Relaxed structures from a DFT study of Cl on F's site in CaF2 (Fm-3m)

They can include metastable forms and reference structures, such as a clean host or a free molecule. Learned potentials proposed many of the starting structures, and made any amorphous part.

A periodic cell (Ca20ClF39), relaxed in r2SCAN:
60
Lattice="-2.7192 5.4383 8.1575 8.1575 5.4383 2.7192 -8.1575 5.4383 -2.7192" pbc="T T T"
Cl -6.797 6.802 -1.364
F -4.05 4.053 -1.331
Ca -2.692 2.684 0
Ca -2.748 8.121 -0.007
Ca -5.319 5.309 0.112
F -1.365 6.796 1.342
F -4.103 9.493 1.343
F -1.392 9.493 1.325
F -4.014 4.019 1.408
F -1.366 4.101 1.384
F 1.357 4.176 1.358
F -4.076 6.768 1.382
F 1.36 6.802 1.356
F 4.084 6.795 1.368
F 1.357 9.428 1.355
F -6.793 6.814 1.459
Ca 2.705 5.444 2.711
Ca -2.715 5.469 2.742
Ca -5.456 8.173 2.73
Ca 0.005 8.157 2.703
Ca -2.734 10.866 2.7
Ca -0.115 2.854 2.834
F -1.36 6.826 4.038
F -1.41 4.144 4.141
F 1.327 4.106 4.107
F -4.079 6.815 4.076
F 1.347 6.804 4.081
F 4.042 6.775 4.075
F 6.695 6.784 4.078
F -9.547 9.503 4.071
F -6.811 9.549 4.1
F -4.079 9.519 4.075
F -1.347 9.548 4.052
F 1.388 9.499 4.08
F -4.078 12.224 4.075
F -1.383 12.273 4.078
Ca 2.745 8.133 5.43
Ca -2.702 8.174 5.421
Ca 0.004 10.918 5.407
Ca -2.745 13.571 5.44
Ca -0.003 5.479 5.463
Ca -5.424 10.867 5.452
F -1.359 6.821 6.689
F 1.411 9.583 6.728
F -4.081 6.766 6.771
F 1.385 6.835 6.792
F -4.055 9.492 6.807
F -1.328 9.55 6.765
F 4.079 9.52 6.796
F -6.693 12.22 6.793
F -4.041 12.214 6.794
F -1.346 12.245 6.788
F 1.359 12.267 6.831
Ca 0.114 8.292 8.03
Ca 2.714 10.907 8.128
Ca -2.706 10.884 8.159
Ca -0.006 13.596 8.168
F 1.362 9.537 9.484
F 4.013 9.458 9.464
Ca 5.317 10.746 10.762

A periodic cell (Ca20ClF39, charge +2), relaxed in r2SCAN:
60
Lattice="-2.7192 5.4383 8.1575 8.1575 5.4383 2.7192 -8.1575 5.4383 -2.7192" pbc="T T T"
Cl -6.831 6.823 -1.363
F -4.06 4.173 -1.3
F -4.975 6.832 -1.333
Ca -2.688 2.754 -0.064
Ca -0.053 5.473 0.003
Ca -2.744 8.194 0.059
Ca -5.411 5.167 0.265
F -0.532 1.392 1.326
F -4.077 6.727 1.289
F -1.369 9.604 1.294
F -4.008 3.959 1.441
F -1.365 4.044 1.4
F 1.36 4.149 1.359
F -6.803 6.824 1.373
F -1.375 6.834 1.364
F 1.362 6.798 1.357
F -4.094 9.488 1.366
F 1.363 9.49 1.355
Ca -2.714 5.467 2.749
Ca 2.776 5.473 2.711
Ca -5.443 8.139 2.732
Ca 0.011 8.133 2.719
Ca -2.735 10.781 2.763
Ca -0.039 3.036 2.973
F -1.385 12.31 3.944
F -9.462 9.433 4.006
F -1.351 9.523 4.049
F -4.079 6.791 4.073
F -1.314 6.82 4.08
F 1.466 6.803 4.11
F 4.352 6.754 4.053
F 1.308 9.435 4.146
F -6.8 9.52 4.1
F -4.075 9.461 4.072
F -4.075 12.149 4.074
F -1.422 4.202 4.194
F 1.42 4.177 4.159
Ca -2.71 8.138 5.415
Ca -5.411 10.778 5.383
Ca -0.048 10.951 5.38
Ca -2.777 13.54 5.391
Ca 0.052 5.515 5.494
Ca 2.778 8.102 5.482
F -1.419 9.614 6.712
F 1.417 9.635 6.679
F -4.076 6.726 6.85
F -1.351 6.821 6.777
F -4.057 9.485 6.783
F 4.08 9.503 6.794
F -4.35 12.192 6.817
F -1.463 12.242 6.764
F 1.317 12.258 6.789
F 1.389 6.87 6.94
Ca 0.031 8.468 7.902
Ca -2.75 16.04 7.88
Ca 2.713 10.902 8.117
Ca -0.004 13.573 8.153
F 4.005 9.396 9.426
F 1.366 9.475 9.471
F 1.381 12.27 9.505

A periodic cell (Ca20ClF39, charge +4), relaxed in r2SCAN:
60
Lattice="-2.7192 5.4383 8.1575 8.1575 5.4383 2.7192 -8.1575 5.4383 -2.7192" pbc="T T T"
Cl -6.801 6.806 -1.359
F -4.992 6.807 -1.329
Ca -2.649 2.712 -0.123
Ca -0.074 5.511 0.01
Ca -2.77 8.152 0.14
Ca -5.273 4.959 0.188
F -6.827 6.791 0.451
F -0.459 1.379 1.331
F -1.419 4.104 1.322
F -4.231 6.684 1.3
F 1.368 4.115 1.369
F 4.154 4.099 1.412
F 1.367 6.804 1.369
F -4.098 9.507 1.393
F -1.405 9.535 1.396
F 1.367 9.496 1.366
F -3.948 3.871 1.465
F -1.405 6.825 1.505
Ca 2.812 5.507 2.725
Ca -2.784 5.487 2.765
Ca 0.013 8.103 2.811
Ca -5.379 8.23 2.764
Ca -2.744 10.822 2.781
Ca -0.175 3.215 2.882
F -1.283 12.37 3.932
F 4.418 6.724 3.985
F -9.466 9.512 4.019
F 1.393 4.075 4.142
F 1.507 6.787 4.141
F -4.068 6.856 4.084
F -6.768 9.541 4.114
F -4.069 9.525 4.087
F -1.372 9.546 4.06
F -4.07 12.196 4.087
F -1.452 4.302 4.206
F 1.326 9.513 4.155
F -1.247 6.888 4.415
Ca -2.761 8.229 5.412
Ca -5.394 10.817 5.393
Ca -0.12 10.902 5.388
Ca -2.752 13.568 5.372
Ca 0.14 5.458 5.506
Ca 2.769 8.127 5.517
F 1.273 12.321 6.49
F 1.467 9.736 6.682
F -6.733 9.534 6.78
F -4.039 9.504 6.783
F -1.376 9.519 6.751
F 4.086 9.528 6.804
F -1.488 12.23 6.751
F -3.916 6.681 6.866
F -4.404 12.159 6.911
F 1.304 6.928 6.963
F -1.328 6.802 7.703
Ca 0.189 8.651 8.007
Ca -2.872 15.836 7.98
Ca 2.795 10.925 8.12
Ca 0.003 13.542 8.086
F 3.962 9.307 9.423
F 1.42 12.262 9.39

A periodic cell (Ca20ClF39, charge +1, atomic moments summing to 0.9 μB), relaxed in r2SCAN:
60
Lattice="-2.7192 5.4383 8.1575 8.1575 5.4383 2.7192 -8.1575 5.4383 -2.7192" pbc="T T T"
Cl -6.797 6.793 -1.358
F -4.366 6.798 -1.354
F -4.037 4.065 -1.307
Ca -2.639 2.69 -0.011
Ca -0.022 5.455 0.002
Ca -2.797 8.13 0.008
Ca -5.344 5.233 0.18
F -1.376 6.811 1.349
F -1.397 9.504 1.302
F -3.992 3.983 1.423
F -1.36 4.094 1.401
F 1.362 4.15 1.358
F -4.087 6.744 1.37
F -6.8 6.823 1.406
F 1.36 6.797 1.357
F -4.101 9.492 1.356
F 1.362 9.463 1.357
Ca 2.745 5.46 2.71
Ca 0.007 8.146 2.708
Ca -5.449 8.162 2.734
Ca -2.701 10.838 2.719
Ca -2.716 5.471 2.752
Ca -0.08 2.931 2.903
F -9.514 9.47 4.046
F -1.344 9.537 4.047
F -1.387 12.29 4.042
F 1.366 4.142 4.13
F -4.076 6.816 4.077
F -1.33 6.823 4.062
F 1.418 6.803 4.086
F 4.221 6.763 4.067
F 7.087 6.797 4.067
F -6.81 9.536 4.103
F -4.078 9.515 4.076
F 1.36 9.471 4.106
F -4.079 12.182 4.076
F -1.417 4.169 4.173
Ca 2.776 8.111 5.441
Ca -2.703 8.165 5.42
Ca -5.455 10.837 5.435
Ca -0.018 10.933 5.394
Ca -2.772 13.548 5.427
Ca 0.021 5.497 5.48
F -1.354 6.823 6.745
F -1.361 9.581 6.741
F 1.423 9.608 6.695
F -4.066 6.742 6.783
F 1.393 6.853 6.829
F -4.055 9.491 6.797
F 4.08 9.509 6.796
F -4.219 12.204 6.805
F -1.415 12.243 6.785
F 1.334 12.262 6.807
Ca 0.084 8.374 7.965
Ca -2.807 16.111 7.972
Ca 2.717 10.911 8.117
Ca -0.002 13.583 8.165
F 3.995 9.422 9.449
F 1.364 9.534 9.471
F 1.381 12.249 9.521

A periodic cell (Ca20ClF39, charge +3, atomic moments summing to 0.9 μB), relaxed in r2SCAN:
60
Lattice="-2.7192 5.4383 8.1575 8.1575 5.4383 2.7192 -8.1575 5.4383 -2.7192" pbc="T T T"
Cl -6.814 6.821 -1.364
F -4.045 4.142 -1.331
F -5.007 6.828 -1.332
Ca -2.687 2.733 -0.088
Ca -0.064 5.486 0.005
Ca -2.752 8.172 0.08
Ca -5.357 5.081 0.224
F -6.816 6.816 1.088
F -0.465 1.389 1.327
F -4.116 6.7 1.281
F -1.391 9.576 1.324
F -3.989 3.924 1.45
F -1.392 4.065 1.37
F 1.359 4.141 1.356
F -1.384 6.83 1.435
F 1.359 6.8 1.356
F -4.102 9.489 1.367
F 1.36 9.488 1.354
Ca 2.785 5.487 2.707
Ca -5.418 8.162 2.707
Ca -2.738 5.476 2.764
Ca 0.015 8.118 2.757
Ca -2.748 10.791 2.76
Ca -0.097 3.119 2.93
F -1.37 12.337 3.914
F 4.356 6.739 4.022
F -9.471 9.447 4.007
F -1.373 9.52 4.047
F -4.078 6.818 4.075
F 1.471 6.791 4.127
F 1.317 9.448 4.144
F -6.783 9.517 4.102
F -4.077 9.467 4.075
F -4.077 12.151 4.075
F -1.432 4.245 4.209
F 1.398 4.16 4.162
F -1.299 6.838 4.245
Ca -0.079 10.936 5.335
Ca -2.734 8.161 5.442
Ca -5.406 10.79 5.389
Ca -2.779 13.54 5.377
Ca 0.083 5.504 5.539
Ca 2.776 8.102 5.495
F 1.302 12.277 6.624
F -1.397 9.598 6.71
F 1.431 9.681 6.664
F -1.468 12.231 6.743
F -4.054 9.487 6.782
F 4.08 9.509 6.794
F -4.355 12.177 6.849
F -4.041 6.7 6.866
F 1.374 6.897 6.963
F -1.345 6.816 7.061
Ca 0.096 8.551 7.939
Ca -2.802 15.958 7.924
Ca 2.737 10.912 8.105
Ca -0.011 13.555 8.115
F 3.989 9.361 9.42
F 1.385 12.267 9.433
F 1.392 9.499 9.499

A periodic cell (Ca20ClF39, charge +4), relaxed in r2SCAN:
60
Lattice="-2.7192 5.4383 8.1575 8.1575 5.4383 2.7192 -8.1575 5.4383 -2.7192" pbc="T T T"
F -6.702 6.599 -1.658
Cl -6.644 5.415 -0.199
Ca -2.722 2.477 -0.125
Ca -3.163 5.417 -0.071
Ca -2.783 8.362 -0.079
F -6.715 6.755 0.979
F -1.51 4.099 1.197
F 1.318 3.988 1.271
F -1.491 6.643 1.338
F 1.308 6.834 1.272
F -4.027 6.863 1.339
F -1.309 9.441 1.312
F -4.094 9.593 1.268
F -4.056 4.022 1.355
F 1.393 9.467 1.38
Ca -0.179 2.85 2.601
Ca 2.683 5.463 2.622
Ca -5.396 8.195 2.597
Ca -2.702 10.894 2.644
Ca -0.186 7.932 2.685
Ca -2.818 5.439 2.917
F 1.398 9.685 3.849
F 1.33 3.989 3.926
F -6.797 9.471 3.922
F -4.094 9.58 3.933
F -1.418 4.06 4.041
F 6.881 6.746 3.986
F 1.328 6.837 3.997
F 4.081 6.764 3.986
F -4.164 6.864 4.037
F -1.323 9.49 3.993
F -4.084 12.245 4.004
F -1.3 12.239 4.008
F -9.517 9.656 4.074
F -1.437 6.771 4.302
Ca -5.51 10.901 5.131
Ca 0.067 5.312 5.279
Ca -2.878 8.3 5.293
Ca 2.766 8.109 5.362
Ca -2.774 13.557 5.392
Ca -0.172 10.844 5.462
F 1.305 12.219 6.516
F -6.785 9.465 6.631
F 1.327 9.509 6.577
F -3.898 6.798 6.693
F 1.13 6.791 6.678
F -1.42 9.321 6.744
F -4.22 9.59 6.746
F -1.427 12.224 6.74
F -6.734 12.323 6.664
F 4.015 9.477 6.779
F -4.189 12.176 6.858
Ca 2.662 10.886 7.981
Ca 0.063 13.544 7.998
Ca 0.134 8.274 8.116
Ca -2.653 10.843 8.099
F 1.364 12.207 9.347
F 4.009 9.504 9.389
F 1.339 9.616 9.407
Ca 5.252 10.736 10.733

A periodic cell (Ca20ClF39, charge +3, atomic moments summing to 0.9 μB), relaxed in r2SCAN:
60
Lattice="-2.7192 5.4383 8.1575 8.1575 5.4383 2.7192 -8.1575 5.4383 -2.7192" pbc="T T T"
Cl -6.978 6.797 -1.376
F -5.185 6.827 -1.347
Ca -2.663 2.727 -0.109
Ca -2.725 8.158 0.055
Ca -5.345 5.067 0.183
F -6.807 6.801 1.051
F -4.105 6.695 1.23
F -0.639 1.371 1.305
F -1.367 4.066 1.348
F 1.382 4.117 1.34
F 1.386 6.788 1.331
F -4.069 9.484 1.331
F 1.39 9.483 1.316
F -1.352 9.55 1.294
F -3.968 3.922 1.414
F -1.365 6.813 1.403
Ca -2.729 5.467 2.731
Ca 2.805 5.473 2.689
Ca 0.033 8.105 2.729
Ca -5.391 8.163 2.675
Ca -2.715 10.781 2.727
Ca -0.096 3.136 2.933
F -1.343 12.33 3.9
F 4.365 6.736 3.997
F -4.062 6.808 4.038
F -9.452 9.43 3.98
F -4.04 9.451 4.035
F -1.342 9.514 4.017
F -4.049 12.141 4.037
F 1.419 4.152 4.139
F 1.483 6.78 4.11
F 1.34 9.439 4.112
F -6.756 9.504 4.072
F -1.433 4.25 4.196
F -1.278 6.829 4.21
Ca -5.355 10.76 5.348
Ca -0.056 10.916 5.317
Ca -2.712 8.153 5.409
Ca -2.759 13.521 5.352
Ca 0.098 5.495 5.523
Ca 2.798 8.095 5.462
F 1.437 9.649 6.642
F 1.333 12.259 6.595
F -1.38 9.582 6.691
F -1.439 12.218 6.721
F -4.023 6.682 6.82
F -4.028 9.467 6.763
F 4.095 9.495 6.763
F -6.737 9.586 6.789
F -4.326 12.166 6.815
F -1.339 6.807 7.041
F 1.397 6.879 6.968
Ca 0.097 8.527 7.923
Ca -2.793 15.932 7.874
Ca -2.758 10.913 8.129
Ca 2.747 10.894 8.063
Ca 0.019 13.548 8.083
F 3.991 9.344 9.38
F 1.41 12.252 9.411
F 1.407 9.469 9.473

A periodic cell (Ca20ClF39, charge +2), relaxed in r2SCAN:
60
Lattice="-2.7192 5.4383 8.1575 8.1575 5.4383 2.7192 -8.1575 5.4383 -2.7192" pbc="T T T"
Cl -6.814 6.756 -1.671
F -4.083 6.77 -1.353
Ca -2.677 2.633 -0.054
Ca -0.296 10.516 -0.077
Ca -5.215 5.135 -0.007
Ca -0.013 5.448 0.008
Ca -2.802 8.063 0.045
F -6.839 6.751 0.175
F -1.442 4.147 1.299
F -3.987 3.963 1.385
F 1.364 4.085 1.365
F 4.141 4.161 1.402
F -4.269 6.721 1.386
F -1.414 6.782 1.449
F 1.344 6.788 1.36
F -1.46 9.4 1.405
F 1.331 9.441 1.354
F -4.112 9.508 1.357
Ca -0.259 2.971 2.716
Ca 2.713 5.447 2.709
Ca -2.731 10.879 2.712
Ca -2.779 5.481 2.761
Ca -0.01 8.114 2.77
Ca -5.383 8.263 2.764
F 4.082 6.765 4.029
F 1.291 3.953 4.1
F -1.444 4.18 4.128
F 1.361 6.754 4.094
F 6.779 6.75 4.074
F -4.077 6.875 4.081
F -9.576 9.518 4.062
F -6.798 9.547 4.099
F -1.375 9.531 4.068
F -4.069 9.562 4.095
F 1.389 9.574 4.072
F -4.067 12.23 4.064
F -1.262 12.294 4.073
F -1.346 6.823 4.312
Ca 2.76 8.126 5.413
Ca -2.756 8.222 5.435
Ca -0.075 10.833 5.416
Ca -5.419 10.886 5.445
Ca -2.751 13.549 5.421
Ca 0.043 5.396 5.466
F 1.331 12.278 6.523
F -6.725 9.414 6.728
F 1.456 9.64 6.694
F -3.986 6.703 6.772
F 1.333 6.863 6.794
F -1.3 9.443 6.795
F -4.052 9.488 6.803
F 4.077 9.522 6.781
F -4.091 12.196 6.837
F -1.381 12.19 6.78
F -1.341 6.759 7.337
Ca 0.299 8.437 8.092
Ca 2.753 10.931 8.083
Ca -0.02 13.552 8.099
F 3.933 9.357 9.419
F 1.371 12.222 9.404

A periodic cell (Ca20ClF39, charge +3, atomic moments summing to 0.9 μB), relaxed in r2SCAN:
60
Lattice="-2.7192 5.4383 8.1575 8.1575 5.4383 2.7192 -8.1575 5.4383 -2.7192" pbc="T T T"
Cl -6.565 5.445 -0.21
Ca -2.746 2.471 -0.108
Ca -3.189 5.41 -0.072
Ca -2.746 8.366 -0.06
F 1.18 1.52 0.626
F -6.655 6.744 1.021
F -1.488 4.093 1.172
F 1.345 4.122 1.287
F 1.319 6.901 1.27
F -1.292 9.441 1.331
F 1.447 9.539 1.324
F -4.086 9.58 1.287
F -4.036 4.012 1.369
F -1.447 6.653 1.362
F -3.971 6.869 1.359
Ca -0.101 2.769 2.498
Ca 2.689 5.457 2.631
Ca -5.396 8.169 2.6
Ca -0.14 7.989 2.742
Ca -2.727 10.889 2.662
Ca -2.772 5.43 2.916
F 1.345 3.935 3.924
F -6.801 9.465 3.925
F -1.367 4.019 3.98
F 1.316 6.716 3.99
F 6.765 6.716 3.994
F 4.037 6.769 4
F -4.141 6.851 4.039
F -1.435 9.487 4.002
F -9.53 9.623 4.033
F -4.133 9.565 3.959
F -1.277 12.228 3.986
F -4.096 12.251 4.013
F 1.217 9.373 4.075
F -1.431 6.762 4.336
Ca -5.53 10.912 5.13
Ca 0.068 5.277 5.272
Ca -2.885 8.292 5.334
Ca 2.717 8.133 5.355
Ca -0.111 10.807 5.404
Ca -2.742 13.558 5.37
F 1.318 12.218 6.54
F -6.752 9.443 6.624
F -3.956 6.786 6.693
F 1.132 6.797 6.663
F -1.412 9.37 6.729
F 1.354 9.534 6.685
F -1.405 12.214 6.71
F -6.748 12.322 6.668
F 4.042 9.482 6.779
F -4.221 9.606 6.753
F -4.198 12.182 6.861
Ca 2.687 10.884 8.012
Ca 0.052 13.545 7.999
Ca 0.111 8.292 8.125
Ca -2.644 10.879 8.097
F 4.043 9.497 9.399
F 1.351 12.201 9.354
F 1.367 9.605 9.452
Ca 5.285 10.768 10.767

A periodic cell (Ca39ClF77), relaxed in r2SCAN:
117
Lattice="-8.1575 5.4383 8.1575 -8.1575 -8.1575 5.4383 8.1575 5.4383 8.1575" pbc="T T T"
F -1.386 -1.383 1.336
Ca -2.727 0.015 2.714
F -4.011 -4.006 4.011
F -4.072 -1.335 4.077
F -1.339 -1.335 4.06
F -4.084 1.373 4.087
F -1.389 1.392 4.11
F 1.359 1.357 4.174
Ca -5.315 -5.315 5.312
Ca -2.688 -2.684 5.428
Ca -5.437 0.006 5.438
Ca 0.008 0.012 5.447
Ca 2.706 2.711 5.442
Ca -2.752 2.73 5.474
Cl -6.799 -6.8 6.797
F -4.052 -4.05 6.765
F -6.795 -3.982 6.795
F -6.793 -1.32 6.795
F -4.069 -1.35 6.789
F -1.352 -1.348 6.795
F -6.798 1.372 6.793
F -4.087 1.363 6.811
F -1.369 1.366 6.808
F 1.355 1.362 6.838
F -6.829 4.059 6.776
F -4.101 4.097 6.822
F -1.367 4.083 6.822
F 1.348 4.082 6.8
F 4.055 4.074 6.789
Ca -5.446 -2.711 8.144
Ca -8.145 0 8.158
Ca -2.72 -0.001 8.157
Ca -5.446 2.711 8.171
Ca -0.001 2.718 8.162
Ca -2.712 5.445 8.172
Ca -8.283 -5.317 8.282
F -6.828 -4.058 9.54
F -4.102 -4.097 9.492
F -6.796 -1.37 9.522
F -4.086 -1.364 9.505
F -1.369 -1.368 9.506
F -9.51 -1.345 9.516
F -6.793 1.319 9.523
F -4.069 1.35 9.523
F -1.353 1.346 9.521
F -9.513 1.364 9.506
F 1.36 1.363 9.526
F -6.796 3.978 9.517
F -4.049 4.049 9.549
F -1.352 4.068 9.528
F 1.359 4.084 9.511
F 4.078 4.087 9.503
F -9.585 -4.012 9.588
Ca -2.753 -2.73 10.841
Ca 2.722 2.75 10.85
Ca -8.159 -2.694 10.906
Ca -10.848 0.01 10.853
Ca -5.437 -0.005 10.877
Ca 0.008 -0.014 10.868
Ca -8.146 2.713 10.872
Ca -2.686 2.683 10.886
Ca 0.004 5.435 10.872
Ca -5.312 5.314 10.999
F -6.797 -1.353 12.243
F -4.084 -1.373 12.227
F -1.388 -1.393 12.208
F -12.207 -1.333 12.214
F -9.513 -1.347 12.239
F -4.071 1.337 12.241
F -9.498 1.369 12.234
F -6.786 1.355 12.242
F 1.386 1.385 12.215
F -1.34 4.068 12.241
F 1.371 4.085 12.23
F -1.359 6.784 12.231
F 1.359 6.791 12.233
F -1.338 1.333 12.252
F -4.011 4.007 12.301
F -6.77 4.054 12.258
F -4.054 6.771 12.26
Ca -5.444 -2.715 13.593
Ca -8.153 0.003 13.601
Ca -2.727 -0.014 13.602
Ca -5.435 2.689 13.623
Ca 0.012 2.724 13.601
Ca -2.692 5.428 13.62
Ca -0.005 8.132 13.567
F -9.512 1.368 14.944
F -6.799 4.073 14.945
F -4.082 6.787 14.949
F -1.43 9.45 14.884
F -12.143 -1.361 14.956
F -9.483 -1.36 14.957
F -6.801 -1.359 14.956
F -4.12 -1.358 14.957
F -1.457 -1.36 14.955
F -6.799 1.353 14.964
F -4.079 1.356 14.969
F -1.384 1.381 14.983
F -4.084 4.081 14.972
F -1.353 4.073 14.964
F -1.355 6.782 14.959
Ca -0.129 10.752 16.192
Ca -10.871 -0.007 16.301
Ca -5.444 -0.004 16.32
Ca -8.159 2.719 16.31
Ca -2.745 2.743 16.326
Ca -5.449 5.438 16.315
Ca -2.748 8.133 16.306
F -6.803 4.075 17.636
F -9.527 1.355 17.653
F -6.809 1.355 17.67
F -4.099 1.365 17.686
F -4.08 4.09 17.678
F -4.085 6.798 17.661
Ca -5.45 2.726 19.03
F -6.795 4.082 20.295

A periodic cell (Ca39ClF77, charge +2), relaxed in r2SCAN:
117
Lattice="-8.1575 5.4383 8.1575 -8.1575 -8.1575 5.4383 8.1575 5.4383 8.1575" pbc="T T T"
F -1.391 -1.271 1.3
Ca -2.763 -0.063 2.787
F -4.024 -3.965 3.964
F -1.386 1.426 3.991
F -4.091 -1.358 4.093
F -1.357 -1.341 4.07
F -4.086 1.346 4.085
F 1.36 1.365 4.12
Ca -5.394 -5.17 5.167
Ca -2.68 -2.705 5.448
Ca -5.45 -0.013 5.443
Ca -0.012 0.006 5.467
Ca -2.759 2.711 5.458
Ca 2.736 2.722 5.459
F -4.054 -4.171 6.738
F -6.755 3.999 6.724
F -8.692 -6.795 6.792
Cl -6.832 -6.793 6.798
F -6.795 -4.032 6.793
F -6.805 -1.357 6.795
F -4.068 -1.393 6.792
F -1.355 -1.351 6.811
F -6.792 1.347 6.798
F -4.086 1.347 6.804
F -1.37 1.361 6.763
F 1.365 1.361 6.797
F -4.083 4.085 6.817
F -1.345 4.064 6.802
F 1.373 4.092 6.806
F 4.073 4.091 6.801
Ca 0.014 2.71 8.141
Ca -2.674 5.369 8.092
Ca -5.426 -2.687 8.15
Ca -8.148 0 8.16
Ca -2.724 0.003 8.155
Ca -5.423 2.69 8.165
Ca -8.209 -5.159 8.428
F -4.083 -4.081 9.499
F -1.373 -1.36 9.546
F -9.508 -1.319 9.523
F -6.791 -1.345 9.52
F -4.082 -1.346 9.509
F -9.518 1.406 9.509
F -6.8 1.363 9.523
F -4.068 1.396 9.522
F -1.358 1.353 9.502
F 1.354 1.359 9.501
F -6.795 4.036 9.52
F -1.35 4.067 9.498
F 1.35 4.105 9.49
F 4.08 4.095 9.507
F -9.576 -3.958 9.633
F -6.757 -3.995 9.592
F -4.051 4.177 9.584
Ca -0.016 -0.007 10.844
Ca 2.698 2.781 10.801
Ca -2.759 -2.709 10.861
Ca -8.134 -2.644 10.94
Ca -10.845 0.025 10.854
Ca -5.447 0.013 10.869
Ca -8.175 2.7 10.879
Ca -2.681 2.703 10.871
Ca -0.017 5.43 10.86
Ca -5.395 5.171 11.153
F -4.053 6.74 12.145
F -4.084 -1.339 12.23
F -1.353 1.34 12.242
F -9.51 1.36 12.25
F -6.806 1.351 12.248
F -4.091 1.357 12.229
F 1.316 1.434 12.154
F -1.355 4.077 12.228
F 1.348 4.087 12.221
F -1.358 6.792 12.221
F 1.367 6.77 12.211
F -9.514 -1.352 12.25
F -1.387 -1.425 12.323
F -12.21 -1.302 12.338
F -6.788 -1.331 12.264
F -6.842 4.001 12.321
F -4.026 3.965 12.354
Ca -2.755 0.064 13.533
Ca 0.022 8.081 13.533
Ca -5.423 -2.699 13.59
Ca -8.173 0.008 13.616
Ca -0.017 2.74 13.595
Ca -2.689 5.416 13.621
Ca -5.458 2.657 13.674
F -1.418 9.394 14.837
F -4.078 6.786 14.905
F -13.134 -1.353 14.964
F -9.736 -1.36 14.957
F -6.802 -1.359 14.957
F -3.867 -1.358 14.957
F -6.807 1.333 14.986
F -4.078 1.344 14.965
F -1.387 1.276 15.018
F -9.506 1.365 14.974
F -1.364 4.032 14.966
F -6.804 4.074 14.974
F -4.091 4.078 14.999
F -1.349 6.752 14.952
Ca -0.056 10.598 16.043
Ca -5.425 -0.019 16.324
Ca -8.149 2.724 16.331
Ca -2.753 2.749 16.339
Ca -5.447 5.438 16.318
Ca -2.751 8.127 16.29
Ca -10.835 0.068 16.381
F -4.091 6.803 17.636
F -6.788 1.348 17.663
F -4.084 1.349 17.677
F -9.507 1.374 17.675
F -6.795 4.073 17.677
F -4.073 4.09 17.727
Ca -5.421 2.717 19.014
F -6.8 4.075 20.347

A periodic cell (Ca39ClF77, charge +4), relaxed in r2SCAN:
117
Lattice="-8.1575 5.4383 8.1575 -8.1575 -8.1575 5.4383 8.1575 5.4383 8.1575" pbc="T T T"
F -1.346 -1.426 1.407
Ca -2.732 -0.021 2.755
F 1.496 1.358 3.806
F -4.078 -4.062 4.096
F -4.073 -1.374 4.084
F -1.251 -1.381 4.109
F -4.055 1.321 4.087
F -1.242 1.354 4.088
Ca -2.725 -2.681 5.446
Ca -5.454 -0.029 5.447
Ca -2.721 2.679 5.415
Ca -5.299 -5.293 5.515
Ca 2.776 2.805 5.507
Ca -0.149 0.005 5.614
F -6.729 -6.96 6.594
F 1.317 1.393 6.669
F -4.102 4.031 6.723
F -6.814 -4.141 6.802
F -4.069 -3.977 6.847
F -6.835 -1.375 6.796
F -4.116 -1.355 6.805
F -4.098 1.344 6.786
F -6.812 1.411 6.8
F -1.416 1.374 6.835
F -1.376 4.083 6.779
F 1.357 4.119 6.811
F 4.085 4.104 6.833
F -1.406 -1.368 6.853
F -6.821 4.29 6.902
Ca -5.395 2.672 8.107
Ca -0.031 2.78 8.136
Ca 7.901 5.316 8.124
Ca -8.297 -5.273 8.159
Ca -5.487 -2.672 8.193
Ca -8.162 -0.012 8.167
Ca -2.797 -0.022 8.161
F 1.297 1.38 9.446
F -6.833 -4.153 9.536
F -9.552 -4.054 9.533
F -4.103 -4.004 9.55
F -9.543 -1.364 9.531
F -6.83 -1.348 9.539
F -4.13 -1.337 9.549
F -1.397 -1.331 9.507
F -9.605 1.299 9.52
F -4.15 1.332 9.518
F -6.854 1.433 9.523
F -1.424 1.407 9.472
F -4.074 4.067 9.463
F 1.336 4.068 9.516
F 4.074 4.066 9.544
F -6.786 4.062 9.644
F -1.506 4.166 9.575
Ca -0.102 0.098 10.746
Cl -6.627 5.453 10.791
Ca -8.163 -2.694 10.89
Ca -2.744 -2.672 10.879
Ca -10.957 -0.036 10.86
Ca -5.495 -0.001 10.907
Ca -8.335 2.511 10.906
Ca -2.783 2.514 10.887
Ca 2.706 2.692 10.865
Ca 0.106 5.415 10.882
Ca -3.103 5.46 10.899
F -6.712 4.313 12.129
F -12.526 -1.381 12.225
F -9.593 -1.352 12.236
F -1.182 -1.349 12.217
F 1.349 1.094 12.229
F -1.377 1.353 12.225
F 1.333 3.976 12.236
F -1.48 4.14 12.181
F -1.45 6.742 12.201
F -4.041 -1.352 12.254
F -6.833 -1.306 12.266
F -9.594 1.294 12.279
F -4.117 1.304 12.272
F -6.842 1.499 12.286
F -4.045 4.029 12.308
F 1.342 6.752 12.259
F -4.002 6.879 12.332
Ca -10.943 -2.723 13.366
Ca -5.439 -2.702 13.609
Ca -8.184 -0.007 13.646
Ca -2.726 -0.021 13.62
Ca -0.025 2.703 13.585
Ca -0.029 8.122 13.592
Ca -5.375 2.648 13.691
Ca -2.735 5.432 13.853
F -12.151 -1.249 14.931
F -1.395 1.38 14.934
F -6.831 4.077 14.914
F -1.434 9.466 14.947
F -9.618 -1.407 15.039
F -6.815 -1.367 14.965
F -4.043 -1.387 14.972
F -1.291 -1.378 14.975
F -6.786 1.347 14.998
F -4.059 1.325 14.974
F -9.495 1.399 14.972
F -4.121 4.066 15.03
F -1.356 4.051 14.968
F -4.137 6.799 15.028
F -1.369 6.804 14.998
Ca -5.434 -0.052 16.317
Ca -8.144 2.718 16.35
Ca -2.732 2.719 16.341
Ca -5.494 5.437 16.342
Ca -10.853 0.255 16.364
Ca -2.79 8.132 16.353
F -4.069 1.301 17.639
F -6.811 1.3 17.698
F -9.494 1.405 17.728
F -4.119 4.035 17.673
F -4.144 6.76 17.697
F -6.829 4.065 17.85
Ca -5.398 2.591 18.916
